Relaxed structures: LiC6

One point defect at a time was put into strained LiC6: Li vacancy; C vacancy. The perfect cell has 42 atoms. Its lattice was held, and the atoms relaxed.

LiC6 (P6/mmm), under -3% of biaxial strain in the (0001) plane, relaxed in PBEsol (VASP):
{"group": "P6/mmm", "cell": {"a": 4.18, "c": 3.653}, "sites": [["C", "6k", 0, 0.3336, 0.5], ["Li", "1a", 0, 0, 0]]}

A neutral Li vacancy in LiC6 (P6/mmm), under -3% of biaxial strain in the (0001) plane, 42-atom cell, relaxed in PBEsol (VASP):
{"group": "P6/mmm", "cell": {"a": 7.24, "c": 7.307}, "sites": [["C", "12o", 0.1107, 0.2214, 0.2483], ["C", "12o", 0.1109, 0.5554, 0.2499], ["C", "12o", 0.2218, 0.4436, 0.2497], ["Li", "1b", 0, 0, 0.5], ["Li", "2c", "1/3", "2/3", 0], ["Li", "2d", "1/3", "2/3", 0.5]]}

A neutral C vacancy in LiC6 (P6/mmm), under -3% of biaxial strain in the (0001) plane, 42-atom cell, relaxed in PBEsol (VASP):
41
Lattice="0 7.2404 0 -6.2704 3.6202 0 0 0 7.3066" pbc="T T T"
Li -0.013 0.105 0.05
Li -2.023 3.569 0.027
Li -5.158 6.572 0.484
C -3.399 6.102 1.201
C -2.746 4.922 1.563
C -4.847 3.709 1.735
C -3.444 3.685 1.685
C -2.777 7.275 1.683
C -2.765 2.465 1.832
C -5.52 4.933 1.832
C -1.36 4.898 1.833
C -0.663 6.107 1.833
C -3.468 8.487 1.832
C -5.535 9.71 1.804
C -0.646 1.284 1.93
C -1.376 7.309 1.862
C -1.369 2.487 1.979
C -4.864 8.479 1.982
C -0.647 3.71 2.102
C -5.568 7.355 2.464
Li -4.282 6.066 3.182
Li -6.185 3.669 3.615
Li -2.181 3.659 3.637
C -2.778 4.864 5.445
C -3.472 6.076 5.435
C -2.782 7.276 5.425
C -1.389 7.276 5.444
C -0.689 1.239 5.467
C -2.781 2.438 5.486
C -1.382 2.447 5.477
C -4.864 3.65 5.504
C -3.472 3.654 5.494
C -0.681 3.653 5.526
C -5.558 4.867 5.485
C -1.38 4.863 5.485
C -4.862 6.073 5.486
C -0.686 6.065 5.485
C -5.555 7.278 5.536
C -4.86 8.476 5.545
C -3.475 8.475 5.485
C -5.557 9.682 5.526
